Relaxed structures: CsPbInCl6

A uniaxial stress strained CsPbInCl6 along [11-20]. Positive strain is tensile. Indices refer to the conventional cell of the ordered crystal (P312). The atoms and the rest of the lattice relaxed, so that the only stress is the imposed one.

CsPbInCl6 (P312), relaxed in AM05 (VASP):
{"group": "P312", "cell": {"a": 7.191, "c": 7.571}, "sites": [["Cl", "6l", 0.2965, 0.0221, 0.6966], ["Cs", "1c", "1/3", "2/3", 0], ["In", "1b", 0, 0, 0.5], ["Pb", "1f", "2/3", "1/3", 0.5]]}

CsPbInCl6 (P312), relaxed in MS1 (VASP):
{"group": "P312", "cell": {"a": 7.219, "c": 7.577}, "sites": [["Cl", "6l", 0.2958, 0.0205, 0.6972], ["Cs", "1c", "1/3", "2/3", 0], ["In", "1b", 0, 0, 0.5], ["Pb", "1f", "2/3", "1/3", 0.5]]}

CsPbInCl6 (P312), -0.8% uniaxial strain along [11-20], relaxed in HSE06 (our DFT code) (doubtful: two programs disagree under PBEsol):
{"group": "C2", "cell": {"a": 7.159, "b": 12.564, "c": 7.555, "beta": 90.28}, "sites": [["Cl", "4c", 0.1263, 0.5197, 0.3028], ["Cl", "4c", 0.1556, 0.8035, 0.3028], ["Cl", "4c", 0.211, 0.1766, 0.305], ["Cs", "2a", 0, 0, 0], ["In", "2b", 0, 0.6662, 0.5], ["Pb", "2b", 0, 0.3343, 0.5]]}

CsPbInCl6 (P312), -0.8% uniaxial strain along [11-20], relaxed in PBEsol (our DFT code) (doubtful: two programs disagree under PBEsol):
{"group": "C2", "cell": {"a": 7.067, "b": 12.402, "c": 7.422, "beta": 90.23}, "sites": [["Cl", "4c", 0.1283, 0.5188, 0.2988], ["Cl", "4c", 0.1563, 0.8047, 0.2986], ["Cl", "4c", 0.2091, 0.1762, 0.3009], ["Cs", "2a", 0, 0.9999, 0], ["In", "2b", 0, 0.6663, 0.5], ["Pb", "2b", 0, 0.3344, 0.5]]}

CsPbInCl6 (P312), -0.8% uniaxial strain along [11-20], relaxed in r2SCAN (our DFT code) (doubtful: two programs disagree under PBEsol):
{"group": "C2", "cell": {"a": 7.112, "b": 12.49, "c": 7.55, "beta": 90.33}, "sites": [["Cl", "4c", 0.1288, 0.5196, 0.3016], ["Cl", "4c", 0.1541, 0.8049, 0.3018], ["Cl", "4c", 0.2087, 0.1752, 0.3045], ["Cs", "2a", 0, 0.9999, 0], ["In", "2b", 0, 0.6662, 0.5], ["Pb", "2b", 0, 0.3345, 0.5]]}

CsPbInCl6 (P312), -0.8% uniaxial strain along [11-20], relaxed in r2SCAN+rVV10 (our DFT code):
{"group": "C2", "cell": {"a": 7.079, "b": 12.445, "c": 7.324, "beta": 90.4}, "sites": [["Cl", "4c", 0.1268, 0.5195, 0.2947], ["Cl", "4c", 0.1548, 0.8042, 0.2952], ["Cl", "4c", 0.2082, 0.1759, 0.2985], ["Cs", "2a", 0, 0.9997, 0], ["In", "2b", 0, 0.6662, 0.5], ["Pb", "2b", 0, 0.3348, 0.5]]}

CsPbInCl6 (P312), -0.8% uniaxial strain along [11-20], relaxed in MS1 (VASP):
{"group": "C2", "cell": {"a": 7.161, "b": 12.563, "c": 7.602, "beta": 90.3}, "sites": [["Cl", "4c", 0.1264, 0.5193, 0.3025], ["Cl", "4c", 0.156, 0.8038, 0.3025], ["Cl", "4c", 0.2103, 0.1767, 0.3047], ["Cs", "2a", 0, 0.9999, 0], ["In", "2b", 0, 0.6663, 0.5], ["Pb", "2b", 0, 0.3343, 0.5]]}

CsPbInCl6 (P312), -1.6% uniaxial strain along [11-20], relaxed in HSE06 (our DFT code) (doubtful: two programs disagree under PBEsol):
{"group": "C2", "cell": {"a": 7.101, "b": 12.626, "c": 7.569, "beta": 90.58}, "sites": [["Cl", "4c", 0.1251, 0.5203, 0.3023], ["Cl", "4c", 0.1535, 0.8029, 0.3023], ["Cl", "4c", 0.2069, 0.1764, 0.3066], ["Cs", "2a", 0, 0.9999, 0], ["In", "2b", 0, 0.6658, 0.5], ["Pb", "2b", 0, 0.3352, 0.5]]}

CsPbInCl6 (P312), -1.6% uniaxial strain along [11-20], relaxed in PBEsol (our DFT code) (doubtful: two programs disagree under PBEsol):
{"group": "C2", "cell": {"a": 7.01, "b": 12.467, "c": 7.437, "beta": 90.61}, "sites": [["Cl", "4c", 0.1265, 0.5194, 0.298], ["Cl", "4c", 0.1537, 0.8041, 0.2981], ["Cl", "4c", 0.2043, 0.1759, 0.303], ["Cs", "2a", 0, 0.9998, 0], ["In", "2b", 0, 0.6658, 0.5], ["Pb", "2b", 0, 0.3356, 0.5]]}

CsPbInCl6 (P312), -1.6% uniaxial strain along [11-20], relaxed in r2SCAN (our DFT code) (doubtful: two programs disagree under PBEsol):
{"group": "C2", "cell": {"a": 7.055, "b": 12.561, "c": 7.562, "beta": 90.7}, "sites": [["Cl", "4c", 0.127, 0.5202, 0.3008], ["Cl", "4c", 0.1517, 0.8042, 0.3011], ["Cl", "4c", 0.2039, 0.175, 0.3065], ["Cs", "2a", 0, 0.9998, 0], ["In", "2b", 0, 0.6658, 0.5], ["Pb", "2b", 0, 0.3357, 0.5]]}

CsPbInCl6 (P312), -1.6% uniaxial strain along [11-20], relaxed in r2SCAN+rVV10 (our DFT code):
{"group": "C2", "cell": {"a": 7.022, "b": 12.519, "c": 7.335, "beta": 90.8}, "sites": [["Cl", "4c", 0.1246, 0.5202, 0.2936], ["Cl", "4c", 0.1521, 0.8035, 0.2946], ["Cl", "4c", 0.2031, 0.1757, 0.301], ["Cs", "2a", 0, 0.9995, 0], ["In", "2b", 0, 0.6657, 0.5], ["Pb", "2b", 0, 0.3361, 0.5]]}

CsPbInCl6 (P312), -1.6% uniaxial strain along [11-20], relaxed in MS1 (VASP):
{"group": "C2", "cell": {"a": 7.103, "b": 12.614, "c": 7.631, "beta": 90.58}, "sites": [["Cl", "4c", 0.1257, 0.5198, 0.3024], ["Cl", "4c", 0.1539, 0.8034, 0.3023], ["Cl", "4c", 0.2063, 0.1764, 0.3065], ["Cs", "2a", 0, 0.9999, 0], ["In", "2b", 0, 0.6658, 0.5], ["Pb", "2b", 0, 0.3352, 0.5]]}

CsPbInCl6 (P312), -2.4% uniaxial strain along [11-20], relaxed in HSE06 (our DFT code) (doubtful: two programs disagree under PBEsol):
{"group": "C2", "cell": {"a": 7.043, "b": 12.684, "c": 7.589, "beta": 90.9}, "sites": [["Cl", "4c", 0.124, 0.5208, 0.3019], ["Cl", "4c", 0.1513, 0.8024, 0.3019], ["Cl", "4c", 0.2027, 0.1762, 0.3084], ["Cs", "2a", 0, 0.9999, 0], ["In", "2b", 0, 0.6654, 0.5], ["Pb", "2b", 0, 0.3361, 0.5]]}

CsPbInCl6 (P312), -2.4% uniaxial strain along [11-20], relaxed in PBEsol (our DFT code) (doubtful: two programs disagree under PBEsol):
{"group": "C2", "cell": {"a": 6.953, "b": 12.527, "c": 7.453, "beta": 90.94}, "sites": [["Cl", "4c", 0.1251, 0.5199, 0.2975], ["Cl", "4c", 0.1514, 0.8035, 0.2976], ["Cl", "4c", 0.1999, 0.1756, 0.3048], ["Cs", "2a", 0, 0.9997, 0], ["In", "2b", 0, 0.6654, 0.5], ["Pb", "2b", 0, 0.3366, 0.5]]}

CsPbInCl6 (P312), -2.4% uniaxial strain along [11-20], relaxed in r2SCAN (our DFT code) (doubtful: two programs disagree under PBEsol):
{"group": "C2", "cell": {"a": 6.998, "b": 12.63, "c": 7.571, "beta": 91.09}, "sites": [["Cl", "4c", 0.125, 0.5208, 0.2998], ["Cl", "4c", 0.1492, 0.8035, 0.3004], ["Cl", "4c", 0.1992, 0.1749, 0.3084], ["Cs", "2a", 0, 0.9997, 0], ["In", "2b", 0, 0.6653, 0.5], ["Pb", "2b", 0, 0.3367, 0.5]]}

CsPbInCl6 (P312), -2.4% uniaxial strain along [11-20], relaxed in AM05 (VASP):
{"group": "C2", "cell": {"a": 7.019, "b": 12.631, "c": 7.618, "beta": 90.81}, "sites": [["Cl", "4c", 0.1236, 0.5199, 0.3024], ["Cl", "4c", 0.1534, 0.8022, 0.3019], ["Cl", "4c", 0.2029, 0.1771, 0.3079], ["Cs", "2a", 0, 0, 0], ["In", "2b", 0, 0.6655, 0.5], ["Pb", "2b", 0, 0.3361, 0.5]]}

CsPbInCl6 (P312), -2.4% uniaxial strain along [11-20], relaxed in r2SCAN+rVV10 (our DFT code):
{"group": "C2", "cell": {"a": 6.965, "b": 12.594, "c": 7.343, "beta": 91.24}, "sites": [["Cl", "4c", 0.1223, 0.5208, 0.2926], ["Cl", "4c", 0.1493, 0.8027, 0.2938], ["Cl", "4c", 0.198, 0.1756, 0.303], ["Cs", "2a", 0, 0.9993, 0], ["In", "2b", 0, 0.6653, 0.5], ["Pb", "2b", 0, 0.3372, 0.5]]}

CsPbInCl6 (P312), -2.4% uniaxial strain along [11-20], relaxed in MS1 (VASP):
{"group": "C2", "cell": {"a": 7.045, "b": 12.67, "c": 7.652, "beta": 90.88}, "sites": [["Cl", "4c", 0.1245, 0.5203, 0.302], ["Cl", "4c", 0.1517, 0.8028, 0.302], ["Cl", "4c", 0.2023, 0.1762, 0.3082], ["Cs", "2a", 0, 0.9999, 0], ["In", "2b", 0, 0.6654, 0.5], ["Pb", "2b", 0, 0.3361, 0.5]]}

CsPbInCl6 (P312), -2.4% uniaxial strain along [11-20], other dimensions held, relaxed in HSE06 (our DFT code) (doubtful: two programs disagree under PBEsol):
{"group": "C2", "cell": {"a": 7.043, "b": 12.5, "c": 7.541, "beta": 90.0}, "sites": [["Cl", "4c", 0.1284, 0.4799, 0.6994], ["Cl", "4c", 0.1547, 0.1959, 0.6995], ["Cl", "4c", 0.2078, 0.8247, 0.6949], ["Cs", "2a", 0, 0.0001, 0], ["In", "2b", 0, 0.3339, 0.5], ["Pb", "2b", 0, 0.6649, 0.5]]}

CsPbInCl6 (P312), -2.4% uniaxial strain along [11-20], other dimensions held, relaxed in PBEsol (our DFT code) (doubtful: two programs disagree under PBEsol):
{"group": "C2", "cell": {"a": 6.953, "b": 12.339, "c": 7.405, "beta": 90.0}, "sites": [["Cl", "4c", 0.1294, 0.4807, 0.704], ["Cl", "4c", 0.155, 0.1947, 0.7039], ["Cl", "4c", 0.2054, 0.8252, 0.6988], ["Cs", "2a", 0, 0.0003, 0], ["In", "2b", 0, 0.3338, 0.5], ["Pb", "2b", 0, 0.6646, 0.5]]}

CsPbInCl6 (P312), -2.4% uniaxial strain along [11-20], other dimensions held, relaxed in r2SCAN (our DFT code) (doubtful: two programs disagree under PBEsol):
{"group": "C2", "cell": {"a": 6.998, "b": 12.418, "c": 7.538, "beta": 90.0}, "sites": [["Cl", "4c", 0.1307, 0.48, 0.7007], ["Cl", "4c", 0.1533, 0.1943, 0.7004], ["Cl", "4c", 0.2054, 0.8263, 0.6952], ["Cs", "2a", 0, 0.0002, 0], ["In", "2b", 0, 0.3339, 0.5], ["Pb", "2b", 0, 0.6646, 0.5]]}

CsPbInCl6 (P312), -2.4% uniaxial strain along [11-20], other dimensions held, relaxed in r2SCAN+rVV10 (our DFT code):
{"group": "C2", "cell": {"a": 6.964, "b": 12.359, "c": 7.32, "beta": 90.0}, "sites": [["Cl", "4c", 0.1277, 0.4801, 0.7082], ["Cl", "4c", 0.1542, 0.1949, 0.707], ["Cl", "4c", 0.205, 0.8257, 0.7008], ["Cs", "2a", 0, 0.0004, 0], ["In", "2b", 0, 0.3338, 0.5], ["Pb", "2b", 0, 0.6643, 0.5]]}

CsPbInCl6 (P312), -2.4% uniaxial strain along [11-20], other dimensions held, relaxed in MS1 (VASP):
{"group": "C2", "cell": {"a": 7.045, "b": 12.503, "c": 7.581, "beta": 90.0}, "sites": [["Cl", "4c", 0.1283, 0.4803, 0.7], ["Cl", "4c", 0.1551, 0.1956, 0.6998], ["Cl", "4c", 0.2071, 0.8246, 0.6954], ["Cs", "2a", 0, 0.0001, 0], ["In", "2b", 0, 0.3341, 0.5], ["Pb", "2b", 0, 0.6649, 0.5]]}
